Relaxed structures: Ti2AlC

In Ti2AlC, one Ti atom in 16 was replaced by Si, Y or Rh. All runs used one cell of 32 atoms, in which the atoms and the lattice relaxed.

Si substituting for Ti in Ti2AlC (P63/mmc), 1 in 16, relaxed in r2SCAN:
{"group": "P3m1", "cell": {"a": 6.087, "c": 13.652}, "sites": [["Al", "1a", 0, 0, 0.2509], ["Al", "1c", "2/3", "1/3", 0.749], ["Al", "3d", 0.165, 0.3299, 0.7496], ["Al", "3d", 0.5006, 0.0011, 0.2509], ["C", "1b", "1/3", "2/3", 0.5006], ["C", "1b", "1/3", "2/3", 0.9995], ["C", "3d", 0.3297, 0.1648, 0.5021], ["C", "3d", 0.334, 0.167, 0.9996], ["Si", "1a", 0, 0, 0.572], ["Ti", "1a", 0, 0, 0.9169], ["Ti", "1c", "2/3", "1/3", 0.0836], ["Ti", "1c", "2/3", "1/3", 0.4182], ["Ti", "3d", 0.0026, 0.5013, 0.5857], ["Ti", "3d", 0.1668, 0.3337, 0.0838], ["Ti", "3d", 0.167, 0.334, 0.4166], ["Ti", "3d", 0.5004, 0.0008, 0.9149]]}

Si substituting for Ti in Ti2AlC (P63/mmc), 1 in 16, relaxed in PBEsol:
{"group": "P3m1", "cell": {"a": 6.055, "c": 13.571}, "sites": [["Al", "1a", 0, 0, 0.2508], ["Al", "1c", "2/3", "1/3", 0.7489], ["Al", "3d", 0.1652, 0.3305, 0.7496], ["Al", "3d", 0.5003, 0.0006, 0.2509], ["C", "1b", "1/3", "2/3", 0.5005], ["C", "1b", "1/3", "2/3", 0.9993], ["C", "3d", 0.3306, 0.1653, 0.5019], ["C", "3d", 0.334, 0.167, 0.9996], ["Si", "1a", 0, 0, 0.5731], ["Ti", "1a", 0, 0, 0.917], ["Ti", "1c", "2/3", "1/3", 0.0835], ["Ti", "1c", "2/3", "1/3", 0.4184], ["Ti", "3d", 0.0025, 0.5012, 0.5854], ["Ti", "3d", 0.1669, 0.3338, 0.0835], ["Ti", "3d", 0.167, 0.3339, 0.4169], ["Ti", "3d", 0.5005, 0.001, 0.9151]]}

Si substituting for Ti in Ti2AlC (P63/mmc), 1 in 16, relaxed in r2SCAN+D3(BJ)-ATM:
{"group": "P3m1", "cell": {"a": 6.065, "c": 13.6}, "sites": [["Al", "1a", 0, 0, 0.2508], ["Al", "1c", "2/3", "1/3", 0.749], ["Al", "3d", 0.1646, 0.3293, 0.7495], ["Al", "3d", 0.5006, 0.0013, 0.2509], ["C", "1b", "1/3", "2/3", 0.5006], ["C", "1b", "1/3", "2/3", 0.9994], ["C", "3d", 0.3297, 0.1649, 0.5022], ["C", "3d", 0.334, 0.167, 0.9996], ["Si", "1a", 0, 0, 0.5727], ["Ti", "1a", 0, 0, 0.9165], ["Ti", "1c", "2/3", "1/3", 0.0839], ["Ti", "1c", "2/3", "1/3", 0.418], ["Ti", "3d", 0.0025, 0.5013, 0.586], ["Ti", "3d", 0.1668, 0.3337, 0.0841], ["Ti", "3d", 0.1669, 0.3338, 0.4163], ["Ti", "3d", 0.5004, 0.0007, 0.9145]]}

Y substituting for Ti in Ti2AlC (P63/mmc), 1 in 16, relaxed in r2SCAN:
{"group": "P3m1", "cell": {"a": 6.175, "c": 13.858}, "sites": [["Al", "1a", 0, 0, 0.249], ["Al", "1c", "2/3", "1/3", 0.7478], ["Al", "3d", 0.003, 0.5015, 0.248], ["Al", "3d", 0.1813, 0.3626, 0.758], ["C", "1b", "1/3", "2/3", 0.0027], ["C", "1b", "1/3", "2/3", 0.4971], ["C", "3d", 0.3326, 0.1663, 0.0014], ["C", "3d", 0.3445, 0.1722, 0.4928], ["Ti", "1a", 0, 0, 0.9178], ["Ti", "1c", "2/3", "1/3", 0.0843], ["Ti", "1c", "2/3", "1/3", 0.4099], ["Ti", "3d", 0.1661, 0.3321, 0.4142], ["Ti", "3d", 0.1663, 0.3326, 0.0839], ["Ti", "3d", 0.5001, 0.0002, 0.9206], ["Ti", "3d", 0.5004, 0.0008, 0.5783], ["Y", "1a", 0, 0, 0.5995]]}

Y substituting for Ti in Ti2AlC (P63/mmc), 1 in 16, relaxed in PBEsol:
{"group": "P3m1", "cell": {"a": 6.135, "c": 13.786}, "sites": [["Al", "1a", 0, 0, 0.249], ["Al", "1c", "2/3", "1/3", 0.7475], ["Al", "3d", 0.0026, 0.5013, 0.248], ["Al", "3d", 0.1797, 0.3595, 0.7583], ["C", "1b", "1/3", "2/3", 0.0028], ["C", "1b", "1/3", "2/3", 0.497], ["C", "3d", 0.3326, 0.1663, 0.0016], ["C", "3d", 0.3439, 0.1719, 0.4927], ["Ti", "1a", 0, 0, 0.9184], ["Ti", "1c", "2/3", "1/3", 0.0842], ["Ti", "1c", "2/3", "1/3", 0.4099], ["Ti", "3d", 0.1663, 0.3326, 0.4142], ["Ti", "3d", 0.1664, 0.3328, 0.0838], ["Ti", "3d", 0.5002, 0.0005, 0.9209], ["Ti", "3d", 0.5005, 0.001, 0.5779], ["Y", "1a", 0, 0, 0.5988]]}

Y substituting for Ti in Ti2AlC (P63/mmc), 1 in 16, relaxed in r2SCAN+D3(BJ)-ATM:
{"group": "P3m1", "cell": {"a": 6.154, "c": 13.804}, "sites": [["Al", "1a", 0, 0, 0.2491], ["Al", "1c", "2/3", "1/3", 0.7478], ["Al", "3d", 0.003, 0.5015, 0.248], ["Al", "3d", 0.1812, 0.3624, 0.758], ["C", "1b", "1/3", "2/3", 0.0028], ["C", "1b", "1/3", "2/3", 0.4971], ["C", "3d", 0.3325, 0.1663, 0.0014], ["C", "3d", 0.3443, 0.1722, 0.4928], ["Ti", "1a", 0, 0, 0.9175], ["Ti", "1c", "2/3", "1/3", 0.0847], ["Ti", "1c", "2/3", "1/3", 0.4096], ["Ti", "3d", 0.1661, 0.3322, 0.4138], ["Ti", "3d", 0.1663, 0.3326, 0.0843], ["Ti", "3d", 0.5001, 0.0003, 0.9203], ["Ti", "3d", 0.5004, 0.0008, 0.5786], ["Y", "1a", 0, 0, 0.5997]]}

Rh substituting for Ti in Ti2AlC (P63/mmc), 1 in 16, relaxed in r2SCAN:
{"group": "P3m1", "cell": {"a": 6.076, "c": 13.686}, "sites": [["Al", "1a", 0, 0, 0.2503], ["Al", "1c", "2/3", "1/3", 0.7513], ["Al", "3d", 0.0005, 0.5002, 0.2501], ["Al", "3d", 0.1651, 0.3303, 0.7483], ["C", "1b", "1/3", "2/3", 0.5008], ["C", "1b", "1/3", "2/3", 0.9988], ["C", "3d", 0.3339, 0.167, 0.9994], ["C", "3d", 0.3366, 0.1683, 0.5004], ["Rh", "1a", 0, 0, 0.5943], ["Ti", "1a", 0, 0, 0.9163], ["Ti", "1c", "2/3", "1/3", 0.0829], ["Ti", "1c", "2/3", "1/3", 0.4159], ["Ti", "3d", 0.1649, 0.3298, 0.4167], ["Ti", "3d", 0.1669, 0.3338, 0.083], ["Ti", "3d", 0.5001, 0.0002, 0.9139], ["Ti", "3d", 0.5004, 0.0007, 0.5846]]}

Rh substituting for Ti in Ti2AlC (P63/mmc), 1 in 16, relaxed in PBEsol:
{"group": "P3m1", "cell": {"a": 6.041, "c": 13.6}, "sites": [["Al", "1a", 0, 0, 0.2503], ["Al", "1c", "2/3", "1/3", 0.7511], ["Al", "3d", 0.0004, 0.5002, 0.2501], ["Al", "3d", 0.1651, 0.3303, 0.7484], ["C", "1b", "1/3", "2/3", 0.5007], ["C", "1b", "1/3", "2/3", 0.9985], ["C", "3d", 0.334, 0.167, 0.9993], ["C", "3d", 0.3362, 0.1681, 0.5007], ["Rh", "1a", 0, 0, 0.592], ["Ti", "1a", 0, 0, 0.9164], ["Ti", "1c", "2/3", "1/3", 0.0827], ["Ti", "1c", "2/3", "1/3", 0.4168], ["Ti", "3d", 0.0002, 0.5001, 0.5849], ["Ti", "3d", 0.1653, 0.3306, 0.4169], ["Ti", "3d", 0.1669, 0.3338, 0.0828], ["Ti", "3d", 0.5002, 0.0005, 0.914]]}

Rh substituting for Ti in Ti2AlC (P63/mmc), 1 in 16, relaxed in r2SCAN+D3(BJ)-ATM:
{"group": "P3m1", "cell": {"a": 6.055, "c": 13.635}, "sites": [["Al", "1a", 0, 0, 0.2503], ["Al", "1c", "2/3", "1/3", 0.7513], ["Al", "3d", 0.0005, 0.5002, 0.2501], ["Al", "3d", 0.1653, 0.3306, 0.7484], ["C", "1b", "1/3", "2/3", 0.5008], ["C", "1b", "1/3", "2/3", 0.9988], ["C", "3d", 0.3339, 0.167, 0.9994], ["C", "3d", 0.3366, 0.1683, 0.5004], ["Rh", "1a", 0, 0, 0.5945], ["Ti", "1a", 0, 0, 0.9161], ["Ti", "1c", "2/3", "1/3", 0.0832], ["Ti", "1c", "2/3", "1/3", 0.4156], ["Ti", "3d", 0.165, 0.33, 0.4163], ["Ti", "3d", 0.1669, 0.3338, 0.0834], ["Ti", "3d", 0.5001, 0.0003, 0.9136], ["Ti", "3d", 0.5004, 0.0007, 0.5849]]}
